Crystal record: In4Ni4Bi3Sb (P-43m)

This crystal was built from InNiSb (F-43m) by replacing 75% of the Sb by Bi in an ordered pattern.

Method
We optimised the atoms and lattice with plane-wave r2SCAN in our DFT code, keeping the symmetry. For comparison we relaxed it with the hybrid HSE06 (our DFT code) and PBEsol (our DFT code).

Computing times, on virtual CPUs of a shared AMD EPYC server
Method | k-points | One run
r2SCAN (our DFT code) | 5×5×5 | 44 s on 1 CPU
PBEsol (our DFT code) | 5×5×5 | 28 s on 1 CPU
LAK (VASP) | 5×5×5 | not given
HSE06 (our DFT code) | 5×5×5 | 70 s on 8 CPUs
PBEsol+DMFT (w2dynamics) | 6×6×6 | not given
One run is the wall time to compute the 12-atom cell from scratch, at fixed geometry with those k-points, plus any analysis of its bands, orbitals and charges, which differs between methods. DMFT's k-points and times are for primitive cells, which can have fewer atoms, and one run covers its bands and all the iterations of its loop.

The properties listed below are for a state with no moment on Ni. HSE06 tends to make a metal's bands too wide and its moments too large, so a GGA is often nearer to measurement. The density of states is a broadened average over interpolated bands, and can be 20% or more from the value at the Fermi level itself.

Structure
The crystal is cubic (P-43m). Its primitive cell in JSON:
{"lattice_angstrom": [[0.0, 6.3469, 0.0], [0.0, 0.0, 6.3469], [6.3469, 0.0, 0.0]], "species": ["Ni", "Ni", "Ni", "Ni", "In", "In", "In", "In", "Bi", "Bi", "Bi", "Sb"], "fractional": [[0.0093, 0.9907, 0.9907], [0.0093, 0.5093, 0.5093], [0.4907, 0.9907, 0.5093], [0.4907, 0.5093, 0.9907], [0.75, 0.75, 0.75], [0.75, 0.25, 0.25], [0.25, 0.75, 0.25], [0.25, 0.25, 0.75], [0.25, 0.25, 0.25], [0.75, 0.25, 0.75], [0.75, 0.75, 0.25], [0.25, 0.75, 0.75]]}

Properties
Formation energy (eV/atom): r2SCAN gives −0.064, HSE06 gives −0.125, PBEsol gives −0.080
Volume per atom (Å³): r2SCAN gives 21.31, HSE06 gives 21.14, PBEsol gives 20.93
Bulk modulus (GPa): HSE06 gives 84, PBEsol gives 86
Density of states within 0.4 eV of E_F (states/eV per atom): r2SCAN gives 0.43, HSE06 gives 0.36, PBEsol gives 0.45

It has no band gap in r2SCAN. It has none in HSE06 either. Dynamical mean-field theory (PBEsol+DMFT in w2dynamics; U = 8.5 eV and J = 0.93 eV on Ni d; a static U of 2 eV on Sb p) describes the paramagnet at 600 K. Such results depend on U and J, and some true Mott insulators stay metals. The paramagnet is a Fermi liquid. It has a mass enhancement of 1.2 and no large unscreened d moment.

Stability
At 0 K, r2SCAN finds no imaginary vibration at the zone centre.